Relaxed structures: Sr3Zn11

The amount of Ta in Sr3Zn11 was varied, by putting it in place of one Sr atom (17-fold site) in cells of 42 and 28 atoms. In each cell the atoms and the lattice relaxed.

Sr3Zn11 (Immm), relaxed in r2SCAN:
{"group": "Immm", "cell": {"a": 4.457, "b": 9.239, "c": 13.425}, "sites": [["Sr", "2a", 0, 0, 0], ["Sr", "4i", 0, 0, 0.2969], ["Zn", "2d", 0, 0.5, 0], ["Zn", "4h", 0, 0.1908, 0.5], ["Zn", "8l", 0, 0.2866, 0.1278], ["Zn", "8l", 0, 0.3526, 0.3384]]}

Sr3Zn11 (Immm), relaxed in HISS:
{"group": "Immm", "cell": {"a": 4.523, "b": 9.291, "c": 13.611}, "sites": [["Sr", "2a", 0, 0, 0], ["Sr", "4i", 0, 0, 0.2967], ["Zn", "2d", 0, 0.5, 0], ["Zn", "4h", 0, 0.1871, 0.5], ["Zn", "8l", 0, 0.2879, 0.128], ["Zn", "8l", 0, 0.3523, 0.3377]]}

Sr3Zn11 (Immm), relaxed in HSE06:
{"group": "Immm", "cell": {"a": 4.546, "b": 9.32, "c": 13.662}, "sites": [["Sr", "2a", 0, 0, 0], ["Sr", "4i", 0, 0, 0.2967], ["Zn", "2d", 0, 0.5, 0], ["Zn", "4h", 0, 0.1869, 0.5], ["Zn", "8l", 0, 0.2875, 0.1292], ["Zn", "8l", 0, 0.3529, 0.3381]]}

Ta substituting for Sr (17-fold site) in Sr3Zn11 (Immm), 11.1% Ta, relaxed in PBEsol:
{"group": "Imm2", "cell": {"a": 8.893, "b": 13.228, "c": 13.203}, "sites": [["Sr", "2a", 0, 0, 0.7075], ["Sr", "2a", 0, 0, 0], ["Sr", "4d", 0, 0.3357, 0.7054], ["Sr", "4d", 0, 0.3362, 0.9935], ["Sr", "4d", 0, 0.3398, 0.2937], ["Ta", "2a", 0, 0, 0.2848], ["Zn", "2b", 0, 0.5, 0.5056], ["Zn", "4c", 0.1502, 0.5, 0.1494], ["Zn", "4c", 0.1561, 0, 0.489], ["Zn", "4c", 0.1662, 0.5, 0.8327], ["Zn", "4c", 0.2153, 0.5, 0.3737], ["Zn", "4c", 0.2226, 0.5, 0.6339], ["Zn", "4d", 0, 0.1755, 0.5106], ["Zn", "8e", 0.1394, 0.159, 0.1683], ["Zn", "8e", 0.1493, 0.1716, 0.8388], ["Zn", "8e", 0.1875, 0.1613, 0.3647], ["Zn", "8e", 0.1907, 0.3342, 0.5023], ["Zn", "8e", 0.2204, 0.1705, 0.6355]]}

Ta substituting for Sr (17-fold site) in Sr3Zn11 (Immm), 11.1% Ta, relaxed in r2SCAN:
{"group": "Imm2", "cell": {"a": 9.036, "b": 13.277, "c": 13.348}, "sites": [["Sr", "2a", 0, 0, 0.0003], ["Sr", "2a", 0, 0, 0.7079], ["Sr", "4d", 0, 0.3369, 0.707], ["Sr", "4d", 0, 0.3384, 0.991], ["Sr", "4d", 0, 0.3429, 0.2923], ["Ta", "2a", 0, 0, 0.2828], ["Zn", "2b", 0, 0.5, 0.5068], ["Zn", "4c", 0.1522, 0.5, 0.1442], ["Zn", "4c", 0.1526, 0, 0.4883], ["Zn", "4c", 0.1821, 0.5, 0.8286], ["Zn", "4c", 0.2164, 0.5, 0.3798], ["Zn", "4c", 0.2231, 0.5, 0.6314], ["Zn", "4d", 0, 0.1767, 0.5134], ["Zn", "8e", 0.1385, 0.1588, 0.1686], ["Zn", "8e", 0.1504, 0.1713, 0.8398], ["Zn", "8e", 0.1826, 0.163, 0.3663], ["Zn", "8e", 0.1922, 0.3332, 0.503], ["Zn", "8e", 0.222, 0.1713, 0.6349]]}

Ta substituting for Sr (17-fold site) in Sr3Zn11 (Immm), 11.1% Ta, relaxed in HISS:
{"group": "Imm2", "cell": {"a": 9.073, "b": 13.453, "c": 13.472}, "sites": [["Sr", "2b", 0, 0.5, 0.0014], ["Sr", "2b", 0, 0.5, 0.7073], ["Sr", "4d", 0, 0.1603, 0.2935], ["Sr", "4d", 0, 0.1634, 0.993], ["Sr", "4d", 0, 0.1646, 0.7045], ["Ta", "2b", 0, 0.5, 0.2946], ["Zn", "2a", 0, 0, 0.501], ["Zn", "4c", 0.1501, 0, 0.1501], ["Zn", "4c", 0.1563, 0.5, 0.4903], ["Zn", "4c", 0.1753, 0, 0.8277], ["Zn", "4c", 0.2162, 0, 0.6278], ["Zn", "4c", 0.2168, 0, 0.3734], ["Zn", "4d", 0, 0.3242, 0.5117], ["Zn", "8e", 0.1404, 0.3445, 0.1713], ["Zn", "8e", 0.1496, 0.328, 0.8382], ["Zn", "8e", 0.1855, 0.3376, 0.367], ["Zn", "8e", 0.192, 0.1659, 0.5022], ["Zn", "8e", 0.2208, 0.3294, 0.6343]]}

Ta substituting for Sr (17-fold site) in Sr3Zn11 (Immm), 11.1% Ta, relaxed in HSE06:
{"group": "Imm2", "cell": {"a": 9.112, "b": 13.514, "c": 13.524}, "sites": [["Sr", "2a", 0, 0, 0.293], ["Sr", "2a", 0, 0, 0.9988], ["Sr", "4d", 0, 0.3356, 0.2955], ["Sr", "4d", 0, 0.337, 0.0071], ["Sr", "4d", 0, 0.3398, 0.7064], ["Ta", "2a", 0, 0, 0.7065], ["Zn", "2b", 0, 0.5, 0.4994], ["Zn", "4c", 0.15, 0.5, 0.8505], ["Zn", "4c", 0.1555, 0, 0.5102], ["Zn", "4c", 0.1749, 0.5, 0.1719], ["Zn", "4c", 0.2164, 0.5, 0.3716], ["Zn", "4c", 0.2175, 0.5, 0.6277], ["Zn", "4d", 0, 0.1762, 0.4877], ["Zn", "8e", 0.1398, 0.1555, 0.829], ["Zn", "8e", 0.1489, 0.1722, 0.1614], ["Zn", "8e", 0.1856, 0.1622, 0.6334], ["Zn", "8e", 0.1923, 0.3341, 0.4978], ["Zn", "8e", 0.2215, 0.1708, 0.3645]]}

Ta substituting for Sr (17-fold site) in Sr3Zn11 (Immm), 16.7% Ta, relaxed in PBEsol:
28
Lattice="2.2114 4.3325 6.6228 2.2112 4.3316 -6.6219 -8.86 0.0072 -0.0001" pbc="T T T"
Zn -4.371 3.112 -4.487
Zn -0.065 3.116 -4.456
Zn -4.373 5.554 -4.456
Zn -0.066 5.558 -4.486
Ta -2.218 4.337 -3.004
Sr 2.211 4.332 -2.722
Zn -4.291 2.752 -1.834
Zn -0.133 2.769 -1.793
Zn -4.305 5.902 -1.793
Zn -0.145 5.92 -1.833
Zn -2.216 2.928 -0.089
Zn -2.221 5.743 -0.089
Zn -6.665 2.746 0.015
Zn 2.228 5.926 0.016
Zn -4.502 4.301 0.206
Zn 0.065 4.37 0.206
Zn -4.431 2.358 1.849
Zn -0.024 2.39 1.84
Zn -4.414 6.282 1.84
Zn -0.006 6.312 1.849
Sr -2.219 4.336 2.75
Sr 2.211 4.332 2.76
Zn 0.006 5.721 4.449
Zn -4.443 2.951 4.45
Zn -0.013 3.025 4.505
Zn -4.424 5.648 4.505
Sr -2.218 4.336 6.524
Sr 2.211 4.333 6.532

Ta substituting for Sr (17-fold site) in Sr3Zn11 (Immm), 16.7% Ta, relaxed in r2SCAN:
28
Lattice="2.2282 4.3498 6.7319 2.2277 4.3499 -6.7317 -8.9308 0.0094 -0.0003" pbc="T T T"
Zn -4.407 3.131 -4.56
Zn -0.062 3.127 -4.555
Zn -4.413 5.582 -4.555
Zn -0.069 5.578 -4.559
Ta -2.238 4.355 -3.147
Sr 2.228 4.35 -2.776
Zn -4.292 2.811 -1.86
Zn -0.182 5.898 -1.859
Zn -0.169 2.835 -1.815
Zn -4.307 5.874 -1.815
Zn -2.23 2.931 -0.071
Zn -2.245 5.778 -0.071
Zn -6.731 2.778 0.012
Zn 2.256 5.931 0.013
Zn -4.536 4.307 0.235
Zn 0.062 4.402 0.236
Zn -4.467 2.356 1.886
Zn -0.031 2.395 1.869
Zn -4.444 6.314 1.869
Zn -0.008 6.353 1.886
Sr 2.228 4.35 2.822
Sr -2.237 4.355 2.807
Zn -4.48 2.936 4.525
Zn 0.006 5.772 4.526
Zn -0.019 3.026 4.591
Zn -4.455 5.684 4.591
Sr 2.228 4.35 6.624
Sr -2.237 4.355 6.615

Ta substituting for Sr (17-fold site) in Sr3Zn11 (Immm), 16.7% Ta, relaxed in HSE06:
28
Lattice="2.2623 4.4 6.8433 2.2612 4.3994 -6.8424 -9.0665 0.0096 -0.0007" pbc="T T T"
Zn -4.466 3.171 -4.616
Zn -0.066 3.157 -4.622
Zn -0.077 5.637 -4.617
Zn -4.479 5.651 -4.623
Ta -2.273 4.406 -3.234
Sr 2.262 4.399 -2.828
Zn -4.347 2.866 -1.893
Zn -0.196 5.942 -1.893
Zn -0.181 2.895 -1.849
Zn -4.364 5.915 -1.849
Zn -2.261 2.956 -0.061
Zn -2.282 5.854 -0.06
Zn -6.831 2.824 0
Zn 2.289 5.985 0.001
Zn -4.6 4.356 0.258
Zn 0.059 4.452 0.259
Zn -4.535 2.373 1.917
Zn -0.036 2.413 1.909
Zn -4.506 6.396 1.908
Zn -0.007 6.435 1.916
Sr -2.271 4.405 2.849
Sr 2.263 4.4 2.86
Zn -4.55 2.972 4.589
Zn 0.007 5.836 4.59
Zn -0.022 3.067 4.658
Zn -4.521 5.744 4.658
Sr -2.271 4.405 6.729
Sr 2.262 4.401 6.731
